Crystal record: Hg8S3Se4Te (P4/mmm)

This crystal was modelled from Pb8S3Se4Te (P4/mmm; itself made from Pb2SSe by substitution) by replacing Pb by Ge, then replacing Ge by Hg.

Method
Structure relaxed by r2SCAN in the program VASP. Relaxed separately: PBEsol (VASP) and the machine-learned potential PET-MAD-S 1.6.

Computing times, on virtual CPUs of a shared Intel Xeon server
Method | k-points | One run
r2SCAN (VASP) | 7×7×1 | not given
PBEsol (VASP) | 7×7×1 | not given
TM (VASP) | 7×7×1 | not given
MS2 (GPAW) | 7×7×1 | 21 min on 8 CPUs
HSE06 (VASP) | 4×4×1 | not given
HSEsol (VASP) | 4×4×1 | not given
PET-MAD-S 1.6 | n/a | under 1 s on 1 CPU
One run is the wall time to compute the 16-atom cell from scratch, at fixed geometry with those k-points, plus any analysis of its bands, orbitals and charges, which differs between methods.

A machine-learned potential finds that this structure, once disturbed, distorts and gains at least 127 meV per atom. The formation energy's elemental references include the S8 molecule. Optical values are for the mean permittivity over polarisations, from direct transitions, broadened by 0.1 eV or more, and lack excitons, local fields and phonons. They have a k-mesh of their own (10×10×2), which can leave them a few per cent off. Free electrons have Gaussian fillings of 0.2 eV here, and an assumed damping of 0.1 eV. In tests on known metals, the reflectance of orange or red light was typically 5 points off, but up to 30 in coloured ones such as copper and gold. In tests on known crystals, the index and extinction at 193 nm were typically 0.1 off, and at times 0.6.

Structure
Tetragonal, P4/mmm (No. 123), with a = 4.090 Å, c = 22.540 Å
S 2g (0, 0, 0.2397), 1a (0, 0, 0)
Se 2h (1/2, 1/2, 0.3629), 2h (1/2, 1/2, 0.1208)
Te 1b (0, 0, 1/2)
Hg 2g (0, 0, 0.3620), 2h (1/2, 1/2, 0.2434), 2g (0, 0, 0.1209), 1c (1/2, 1/2, 0), 1d (1/2, 1/2, 1/2)

Properties
Formation energy (eV/atom): r2SCAN gives −0.058, PBEsol gives −0.061, PET-MAD-S 1.6 gives −0.082
Volume per atom (Å³): r2SCAN gives 23.56, PBEsol gives 22.64, PET-MAD-S 1.6 gives 23.68
Reflectance at 589 nm (%): r2SCAN gives 41.0, PBEsol gives 43.6
Refractive index at 589 nm: r2SCAN gives 3.80, PBEsol gives 3.96
Extinction coefficient at 193 nm: r2SCAN gives 1.41, PBEsol gives 1.48
Bulk modulus (GPa): PET-MAD-S 1.6 gives 57

It has no band gap in r2SCAN.

Stability
At 0 K, PET-MAD-S 1.6 finds it unstable, with imaginary vibration in a supercell of 64 atoms (down to 125i cm⁻¹).